Crystal record: Mg2La2Ag2SiGe3 (C2)

This crystal was derived from MgLaAgSi2 (I-4m2) by replacing 75% of the Si by Ge in an ordered pattern.

Structure relaxed by r2SCAN in a DFT program. Relaxed separately: the hybrid HISS+SOC, PBEsol and the machine-learned potential SevenNet-0.

Computing times, on virtual CPUs of a shared AMD EPYC server
Method | k-points | One run
r2SCAN | 6×5×6 | 2.6 min on 1 CPU
PBEsol | 6×5×6 | 93 s on 1 CPU
r2SCAN+SOC | 6×5×6 | 85 s on 4 CPUs
HISS+SOC | 6×5×6 | 6.1 min on 16 CPUs
SevenNet-0 | n/a | under 1 s on 1 CPU
One run is the wall time to compute the 10-atom cell from scratch, at fixed geometry with those k-points, plus any analysis of its bands, orbitals and charges, which differs between methods.

HISS+SOC tends to make a metal's bands too wide and its moments too large, so a GGA is often nearer to measurement. HISS is a doubly range-separated hybrid on PBE, with exact exchange only at middle range. The density of states is a broadened average over interpolated bands, and can be 20% or more from the value at the Fermi level itself.

data_Mg2La2Ag2SiGe3
_symmetry_space_group_name_H-M 'C2'
_symmetry_Int_Tables_number 5
_cell_length_a 6.123
_cell_length_b 11.315
_cell_length_c 6.127
_cell_angle_alpha 90
_cell_angle_beta 90.21
_cell_angle_gamma 90
loop_
_atom_site_label
_atom_site_fract_x
_atom_site_fract_y
_atom_site_fract_z
Mg1 0.249 0.2502 0.2479
Ge1 0 0.8899 0.5
Ge2 0 0.3953 0
Si1 0 0.61 0
Ge3 0 0.1109 0.5
Ag1 0.2439 0.7468 0.2423
La1 0 0.0002 0
La2 0 0.4997 0.5

Property | r2SCAN | HISS+SOC | PBEsol | SevenNet-0
Formation energy (eV/atom) | −0.558 | n/a | −0.552 | −0.576
Volume per atom (Å³) | 21.22 | 21.14 | 20.59 | 21.39
Bulk modulus (GPa) | n/a | n/a | 78 | 69
Density of states within 0.4 eV of E_F (states/eV per atom) | 0.40 | 0.34 | 0.44 | n/a
Shear modulus (GPa) | n/a | n/a | 36 | 23
Debye temperature from elasticity (K) | n/a | n/a | 288 | 232

It has no band gap in r2SCAN, and the states at the Fermi level are mainly La d and Ge p. It has none in HISS+SOC either.

At 0 K, r2SCAN finds no imaginary vibration at the zone centre.